Magnetic moments of LiNi3AlO5 (C2/m)

The starting structure is Materials Project mp-1222577.

Method
VASP relaxed the atoms and the lattice in PBE+U, with PBE PAW potentials (Li_sv, O, Al, Ni_pv), a 520 eV cutoff, Gaussian smearing of 0.05 eV, U = 6.2 eV on Ni d and 5×5×5 k-points along the computed cell's own vectors. r2SCAN was run once at that geometry, with no U, from the same starting spins. The spins are collinear and spin–orbit coupling is left out, so no moment has an orbital part. An atom's moment is the part within a sphere round it, so the atoms' moments needn't add up to the cell's. In a test, such moments on V to Ni lay typically 0.2 to 0.4 μB from measured ordered moments. In a test, a search of spin orders like the one below ended with antiparallel spins for three in four known antiferromagnets, and with parallel ones for seven in eight ferromagnets.

Computing times, on virtual CPUs of a shared Intel Xeon server
Method | k-points | Work | Runs | Total CPU time
PBE+U (VASP) | 5×5×5 | 1 cell of 20 atoms, relaxed | 6 | 3.6 h
r2SCAN (VASP) | 5×5×5 | 1 cell of 20 atoms, fixed geometry | 1 | 82 min
A total includes any relaxation, mostly from another method's geometry, and further runs for band edges, spin states, other properties or references, whose cells and meshes can differ.

The PBE+U formation energy is against the pure elements, each relaxed by the same method but with no U on Ni. It includes the fitted corrections of Wang et al. (2021) that the Materials Project uses: −0.687 eV for each O and −2.541 eV for each Ni. In a test on known compounds, such values lay typically 0.05 eV per atom from measured enthalpies, and over 0.18 in one case of ten. It doesn't show whether the crystal is stable against other compounds.

Structure
The crystal is monoclinic, C2/m (No. 12), with a = 5.067 Å, b = 14.577 Å, c = 5.147 Å, β = 110.5°. These and the sites are of the conventional cell, and the computed one has 20 atoms.

Element | Site | Position | Spin moment in PBE+U (μB) | Spin moment in r2SCAN (μB)
Li | 4h | 0, 0.2003, 1/2 | 0.00 | 0.00
O | 4i | 0.2473, 0, 0.2560 | 0.00 | −0.01
O | 8j | 0.2354, 0.3947, 0.2396 | 0.01 | 0.01
O | 8j | 0.2620, 0.2050, 0.2189 | 0.00 | 0.01
Al | 4g | 0, 0.2985, 0 | −0.01 | −0.01
Ni | 4g | 0, 0.1015, 0 | 1.74 | 1.60
Ni | 2b | 0, 1/2, 0 | 1.76 | 1.63
Ni | 4h | 0, 0.3949, 1/2 | −1.75 | −1.61
Ni | 2c | 0, 0, 1/2 | −1.78 | −1.66

Results
Net spin moment of the 20-atom cell: PBE+U gives 0.00 μB, r2SCAN gives 0.00 μB
Formation energy: PBE+U gives −1.957 eV/atom
Volume: PBE+U gives 8.90 Å³ per atom

In PBE+U the state given has antiparallel spins that cancel, and a gap at the computed k-points. Its spins started with sizes of 3 μB on Ni. The crystal was first relaxed from a start with parallel spins, and two other patterns of signs were then tried at that geometry. The lower lay 43 meV per atom of Ni below the first state, so it was relaxed in its turn and is the one given. The first had parallel spins, with a net moment of 12.00 μB for this cell. An order that wasn't tried may lie lower. The relaxation kept the symmetry of the atoms and their starting spins. Any distortions of under 0.02 Å were then averaged out.